Orthorhombic K4BiSbO5 from first principles

K4BiSbO5 was derived from K4Sb2O5 (Amm2) by replacing 50% of the Sb by Bi in an ordered pattern.

Method
PBE: plane-wave DFT (VASP), gave the structure
MACE-MPA-0: machine-learned potential, relaxed for itself

Computing times, on virtual CPUs of a shared server
Method | k-points | One run
PBE (VASP) | 7×4×7 | 4.7 min on 2 CPUs
SCAN (VASP) | 7×4×7 | 6.4 min on 4 CPUs
MACE-MPA-0 | n/a | under 1 s on 1 CPU
One run is the wall time to compute the 11-atom cell from scratch, at fixed geometry with those k-points, plus any analysis of its bands, orbitals and charges, which differs between methods.

Structure
The crystal is orthorhombic (Amm2). Its primitive cell in POSCAR format:
K4BiSbO5
1.0
0 0 -4.1196
0 6.5089 0
9.4247 0 2.0598
O K Bi Sb
5 4 1 1
Direct
0.6583 0.7358 0.3165
0.3492 0.773 0.6984
0.6583 0.2642 0.3165
0.3492 0.227 0.6984
0.0413 0.5 0.0826
0.8992 0.5 0.7983
0.1049 0 0.2098
0.2328 0.5 0.4657
0.7619 0 0.5238
0.584 0.5 0.168
0.4152 0 0.8303

Bi has 4 O at 2.08 to 2.21 Å.

Stability
At 0 K, MACE-MPA-0 finds it unstable, with imaginary vibration at the zone centre (down to 41i cm⁻¹).

Properties
Method | Formation energy (eV/atom) | Volume per atom (Å³)
PBE | −1.347 | 22.97
MACE-MPA-0 | −1.465 | 23.16

It has no band gap in PBE.